Relaxed structures: TaS2

In TaS2, one Ta atom in 8 was replaced by Na or Mo. All runs used one cell of 24 atoms, in which the atoms and the lattice relaxed.

Na substituting for Ta in TaS2 (R-3m), 1 in 8, relaxed in r2SCAN+D3(BJ):
{"group": "R3m", "cell": {"a": 6.887, "c": 35.22}, "sites": [["Na", "3a", 0, 0, 0.5825], ["S", "3a", 0, 0, 0.1263], ["S", "3a", 0, 0, 0.291], ["S", "3a", 0, 0, 0.7089], ["S", "3a", 0, 0, 0.8735], ["S", "9b", 0.0196, 0.5098, 0.8744], ["S", "9b", 0.1667, 0.3334, 0.4598], ["S", "9b", 0.1668, 0.3336, 0.0423], ["S", "9b", 0.177, 0.3541, 0.6236], ["Ta", "3a", 0, 0, 0.418], ["Ta", "9b", 0.0001, 0.5001, 0.5822], ["Ta", "9b", 0.167, 0.3339, 0.751]]}

Na substituting for Ta in TaS2 (R-3m), 1 in 8, relaxed in rVV10:
{"group": "R3m", "cell": {"a": 6.972, "c": 35.35}, "sites": [["Na", "3a", 0, 0, 0.0826], ["S", "3a", 0, 0, 0.2084], ["S", "3a", 0, 0, 0.373], ["S", "3a", 0, 0, 0.6268], ["S", "3a", 0, 0, 0.7914], ["S", "9b", 0.0192, 0.5096, 0.3739], ["S", "9b", 0.1667, 0.3335, 0.9603], ["S", "9b", 0.1669, 0.3337, 0.5418], ["S", "9b", 0.177, 0.354, 0.124], ["Ta", "3a", 0, 0, 0.9181], ["Ta", "9b", 0.0001, 0.5001, 0.0822], ["Ta", "9b", 0.167, 0.3341, 0.2509]]}

Na substituting for Ta in TaS2 (R-3m), 1 in 8, relaxed in HSE06+D3(BJ):
{"group": "R3m", "cell": {"a": 6.775, "c": 34.009}, "sites": [["Na", "3a", 0, 0, 0.9177], ["S", "3a", 0, 0, 0.2074], ["S", "3a", 0, 0, 0.3716], ["S", "3a", 0, 0, 0.6284], ["S", "3a", 0, 0, 0.793], ["S", "9b", 0.0003, 0.5002, 0.7928], ["S", "9b", 0.0187, 0.5093, 0.2081], ["S", "9b", 0.1667, 0.3333, 0.7047], ["S", "9b", 0.1755, 0.351, 0.9609], ["Ta", "3a", 0, 0, 0.0818], ["Ta", "9b", 0.0006, 0.5003, 0.0823], ["Ta", "9b", 0.1668, 0.3335, 0.2512]]}

Mo substituting for Ta in TaS2 (R-3m), 1 in 8, relaxed in r2SCAN+D3(BJ):
{"group": "R3m", "cell": {"a": 6.701, "c": 35.959}, "sites": [["Mo", "3a", 0, 0, 0.9177], ["S", "3a", 0, 0, 0.2086], ["S", "3a", 0, 0, 0.3735], ["S", "3a", 0, 0, 0.6265], ["S", "3a", 0, 0, 0.7915], ["S", "9b", 0.0014, 0.5007, 0.6261], ["S", "9b", 0.1667, 0.3335, 0.1248], ["S", "9b", 0.1668, 0.3336, 0.7067], ["S", "9b", 0.1677, 0.3354, 0.5423], ["Ta", "3a", 0, 0, 0.0824], ["Ta", "9b", 0.0001, 0.5001, 0.0824], ["Ta", "9b", 0.1667, 0.3335, 0.2509]]}

Mo substituting for Ta in TaS2 (R-3m), 1 in 8, relaxed in rVV10:
{"group": "R3m", "cell": {"a": 6.786, "c": 36.141}, "sites": [["Mo", "3a", 0, 0, 0.4178], ["S", "3a", 0, 0, 0.127], ["S", "3a", 0, 0, 0.2919], ["S", "3a", 0, 0, 0.7082], ["S", "3a", 0, 0, 0.873], ["S", "9b", 0.0012, 0.5006, 0.1266], ["S", "9b", 0.1668, 0.3335, 0.6252], ["S", "9b", 0.1668, 0.3336, 0.2063], ["S", "9b", 0.1677, 0.3353, 0.0419], ["Ta", "3a", 0, 0, 0.5824], ["Ta", "9b", 0.0001, 0.5, 0.5824], ["Ta", "9b", 0.1668, 0.3335, 0.7509]]}

Mo substituting for Ta in TaS2 (R-3m), 1 in 8, relaxed in HSE06+D3(BJ):
{"group": "R3m", "cell": {"a": 6.574, "c": 34.644}, "sites": [["Mo", "3a", 0, 0, 0.5818], ["S", "3a", 0, 0, 0.1289], ["S", "3a", 0, 0, 0.2933], ["S", "3a", 0, 0, 0.7067], ["S", "3a", 0, 0, 0.871], ["S", "9b", 0.0005, 0.5002, 0.7067], ["S", "9b", 0.0007, 0.5003, 0.129], ["S", "9b", 0.0035, 0.5017, 0.2928], ["S", "9b", 0.1677, 0.3354, 0.2049], ["Ta", "3a", 0, 0, 0.4178], ["Ta", "9b", 0.0005, 0.5003, 0.5822], ["Ta", "9b", 0.1667, 0.3334, 0.7512]]}
